LaScPtPdZn4 (Amm2)

This crystal was modelled from La2PtNiZn4 (Amm2) by replacing 50% of the La by Sc in an ordered pattern, then replacing Ni by Pd.

r2SCAN: meta-GGA DFT (our DFT code), gave the structure
HSE06: hybrid DFT (our DFT code), relaxed for itself
PBEsol: plane-wave DFT (our DFT code), relaxed for itself
PET-OMat-S: machine-learned potential, relaxed for itself

Computing times, on virtual CPUs of a shared AMD EPYC server
Method | k-points | One run
r2SCAN (our DFT code) | 5×10×10 | 2.6 min on 1 CPU
r2SCAN (VASP) | 5×10×10 | not given
PBEsol (our DFT code) | 5×10×10 | 91 s on 1 CPU
r2SCAN+rVV10 (our DFT code) | 5×10×10 | 1.7 min on 1 CPU
HSE06 (our DFT code) | 4×8×8 | 87 s on 6 CPUs
PET-OMat-S | n/a | under 1 s on 1 CPU
One run is the wall time to compute the 8-atom cell from scratch, at fixed geometry with those k-points, plus any analysis of its bands, orbitals and charges, which differs between methods.

HSE06 tends to make a metal's bands too wide and its moments too large, so a GGA is often nearer to measurement. The density of states is a broadened average over interpolated bands, and can be 20% or more from the value at the Fermi level itself.

data_LaScPtPdZn4
_symmetry_space_group_name_H-M 'Amm2'
_symmetry_Int_Tables_number 38
_cell_length_a 7.085
_cell_length_b 4.295
_cell_length_c 9.647
_cell_angle_alpha 90
_cell_angle_beta 90
_cell_angle_gamma 90
loop_
_atom_site_label
_atom_site_fract_x
_atom_site_fract_y
_atom_site_fract_z
Pd1 0 0 0.2682
Zn1 0.1809 0 0.6942
Zn2 0.2939 0 0.4264
Sc1 0 0 0.9781
La1 0.5 0 0.1351
Pt1 0.5 0 0.8477

At 0 K, PET-OMat-S finds no imaginary vibration in a supercell of 64 atoms.

Property | Method and value
Formation energy (eV/atom) | r2SCAN gives −0.623, HSE06 gives −0.671, PBEsol gives −0.576, PET-OMat-S gives −0.601
Volume per atom (Å³) | r2SCAN gives 18.35, HSE06 gives 18.90, PBEsol gives 17.85, PET-OMat-S gives 18.82
Bulk modulus (GPa) | PET-OMat-S gives 82
Density of states at E_F (states/eV per atom) | r2SCAN gives 0.56, HSE06 gives 0.36, PBEsol gives 0.58

It has no band gap in r2SCAN. It has none in HSE06 either.